Monoclinic CrNi2P2O8 from first principles

The starting structure is that of CuNi2P2O8 (P21/c), with Cu replaced by Cr.

Method
VASP relaxed the atoms and the lattice in PBE+U, with PBE PAW potentials (O, P, Cr_pv, Ni_pv), a 520 eV cutoff, Gaussian smearing of 0.05 eV, U = 3.7 eV on Cr d, U = 6.2 eV on Ni d and 6×3×4 k-points along the computed cell's own vectors. r2SCAN was run once at that geometry, with no U, from the same starting spins. Its potential for Cr has the 3p shell in the core. The spins are collinear and spin–orbit coupling is left out, so no moment has an orbital part. An atom's moment is the part within a sphere round it, so the atoms' moments needn't add up to the cell's. In a test, such moments on V to Ni lay typically 0.2 to 0.4 μB from measured ordered moments. In a test, a search of spin orders like the one below ended with antiparallel spins for three in four known antiferromagnets, and with parallel ones for seven in eight ferromagnets.

Computing times, on virtual CPUs of a shared Intel Xeon server
Method | k-points | Work | Runs | Total CPU time
PBE+U (VASP) | 6×3×4 | 1 cell of 26 atoms, relaxed | 12 | 27 h
r2SCAN (VASP) | 6×3×4 | 1 cell of 26 atoms, fixed geometry | 1 | 1.9 h
A total includes any relaxation, mostly from another method's geometry, and further runs for band edges, spin states, other properties or references, whose cells and meshes can differ.

The PBE+U formation energy is against the pure elements, each relaxed by the same method but with no U on Cr or Ni. It includes the fitted corrections of Wang et al. (2021) that the Materials Project uses: −0.687 eV for each O, −1.999 eV for each Cr and −2.541 eV for each Ni. In a test on known compounds, such values lay typically 0.05 eV per atom from measured enthalpies, and over 0.18 in one case of ten. It doesn't show whether the crystal is stable against other compounds.

Structure
The crystal is monoclinic, P21/c (No. 14), with a = 4.864 Å, b = 9.589 Å, c = 8.020 Å, β = 126.3°. These and the sites are of the conventional cell, and the computed one has 26 atoms.

Element | Site | Position | Spin moment in PBE+U (μB) | Spin moment in r2SCAN (μB)
O | 4e | 0.3954, 0.8832, 0.0427 | −0.03 | −0.04
O | 4e | 0.7939, 0.3309, 0.1848 | −0.03 | −0.05
O | 4e | 0.0881, 0.5844, 0.1582 | −0.04 | −0.07
O | 4e | 0.3107, 0.1807, 0.1238 | −0.03 | −0.04
P | 4e | 0.6590, 0.1812, 0.1542 | 0.00 | 0.00
Cr | 2a | 0, 0, 0 | 3.77 | 3.72
Ni | 4e | 0.1694, 0.3749, 0.1521 | −1.81 | −1.70

Results
Property | Method and value
Net spin moment of the 26-atom cell | PBE+U gives 0.00 μB, r2SCAN gives 0.00 μB
Formation energy | PBE+U gives −2.250 eV/atom
Volume | PBE+U gives 11.59 Å³ per atom

In PBE+U the state given has antiparallel spins that cancel, and a gap at the computed k-points. Its spins started with sizes of 4 μB on Cr and 3 μB on Ni. The crystal was first relaxed from a start with parallel spins, and two other patterns of signs were then tried at that geometry. The lower lay 8 meV per atom of Cr or Ni below the first state, so it was relaxed in its turn and is the one given. The first had parallel spins, with a net moment of 16.00 μB for this cell. So small a difference leaves the true order open. The relaxation kept the symmetry of the atoms and their starting spins. Any distortions of under 0.02 Å were then averaged out.